Magnetic moments of Mg2EuYNi8 (R3m)

The starting structure is that of Mg2CeYNi8 (R3m), with Ce replaced by Eu.

VASP relaxed the atoms and the lattice in PBE+U, with PBE PAW potentials (Mg, Ni_pv, Y_sv, Eu), a 520 eV cutoff, Gaussian smearing of 0.1 eV, U = 6 eV on Eu f and 6×6×6 k-points along the computed cell's own vectors. The spins are collinear and spin–orbit coupling is left out, so no moment has an orbital part. An atom's moment is the part within a sphere round it, so the atoms' moments needn't add up to the cell's.

Computing times, on virtual CPUs of a shared Intel Xeon server
Method | k-points | Work | Runs | Total CPU time
PBE+U (VASP) | 6×6×6 | 1 cell of 12 atoms, relaxed | 5 | 49 h
A total includes any relaxation, mostly from another method's geometry, and further runs for band edges, spin states, other properties or references, whose cells and meshes can differ.

The PBE+U formation energy is against the pure elements, each relaxed by the same method, and has no fitted corrections. In a test on known compounds, such values lay typically 0.05 eV per atom from measured enthalpies, and over 0.18 in one case of ten. It doesn't show whether the crystal is stable against other compounds.

Property | Method and value
Net spin moment of the 12-atom cell | PBE+U gives 5.39 μB
Formation energy | PBE+U gives −0.264 eV/atom
Volume | PBE+U gives 14.50 Å³ per atom

In PBE+U the state given has antiparallel spins that don't cancel, and no gap or one of under 0.1 eV. Its spins started with sizes of 1.5 μB on Ni and 7 μB on Eu. The crystal was first relaxed from a start with the spin of Eu opposed to those of the 3d metals, and one other pattern of signs was then tried at that geometry. That ended with much the same moments as the first. An order that wasn't tried may lie lower. The relaxation kept the symmetry of the atoms and their starting spins. Any distortions of under 0.02 Å were then averaged out.

The crystal is trigonal (R3m). Its 12-atom cell in POSCAR format:
Mg2EuYNi8
1.0
2.4872 4.308 0
-2.4872 4.308 0
0 -2.872 8.1221
Mg Ni Y Eu
2 8 1 1
Direct
0.8751 0.8751 0.6254
0.375 0.375 0.1249
0.4353 0.4353 0.8072
0.9362 0.9362 0.3165
0.9366 0.4353 0.8072
0.4441 0.9362 0.3165
0.1878 0.1878 0.5634
0.6882 0.6882 0.0646
0.4353 0.9366 0.8072
0.9362 0.4441 0.3165
0.4997 0.4997 0.4992
0.0004 0.0004 0.0011

Spin moments in μB, in the same order of atoms:
PBE+U: 0.00 0.00 −0.26 −0.21 −0.26 −0.21 −0.19 −0.25 −0.26 −0.21 0.04 6.67